Trigonal BaPdSn2 from first principles

The starting structure is a calculated one from the Alexandria database (agm001991271).

Our DFT code relaxed the cell in r2SCAN, with our DFT code's soft PAW datasets, plane waves to 500 eV, Gaussian smearing of 0.1 eV. A copy was also relaxed with the hybrid HSE06 (our DFT code).

Computing times, on virtual CPUs of a shared AMD EPYC server
Method | k-points | One run
r2SCAN (our DFT code) | 10×10×10 | 69 s on 1 CPU
r2SCAN+SOC (our DFT code) | 10×10×10 | 85 s on 2 CPUs
HSE06 (our DFT code) | 8×8×8 | 57 s on 6 CPUs
One run is the wall time to compute the 4-atom cell from scratch, at fixed geometry with those k-points, plus any analysis of its bands, orbitals and charges, which differs between methods.

The plasma energy is the unscreened one, from the bands' slopes on the Fermi surface, which was sampled on a fine grid of its own, and not on the k-mesh. It is not the plasmon's energy, which is shifted by transitions between bands. Among metals that have been measured, Drude fits to optical data mostly come within 10% of such values for simple and noble metals. They are up to about 40% lower for transition metals and their compounds, and lower still for strongly correlated ones. The mean over directions is a root mean square, and can be far from the value in any one direction: here the values in the basal plane and along c differ by a factor of up to 1.6. The resistivity is only the part that phonons cause in a perfect, ordered crystal, by the Boltzmann equation with harmonic phonons and no thermal expansion. In tests, half of 74 compounds measured 1.1 to 2 times r2SCAN's value, or 1.2 to 2.1 times PBEsol's, in part from their defects. A quarter measured more, carbides often several times as much, and a few about a third less than was computed. The mean over directions is the inverse of the mean conductivity, and is near a polycrystal's value. HSE06 tends to make a metal's bands too wide and its moments too large, so a GGA is often nearer to measurement.

Trigonal, R-3m (No. 166, hexagonal axes), with a = 4.577 Å, c = 19.018 Å
Pd 3b (0, 0, 1/2)
Sn 6c (0, 0, 0.2111)
Ba 3a (0, 0, 0)

At 0 K, r2SCAN finds no imaginary vibration in a supercell of 256 atoms.

Property | r2SCAN | HSE06
Formation energy (eV/atom) | −0.743 | −0.793
Volume per atom (Å³) | 28.75 | 28.73
Resistivity from phonons at 300 K (mean over directions), in μΩ cm | 23.7 | n/a
Drude plasma energy (mean over directions), in eV | 3.99 | n/a

It has no band gap in r2SCAN. It has none in HSE06 either. GAM in the program VASP disagrees on the formation energy, giving −0.493 eV/atom.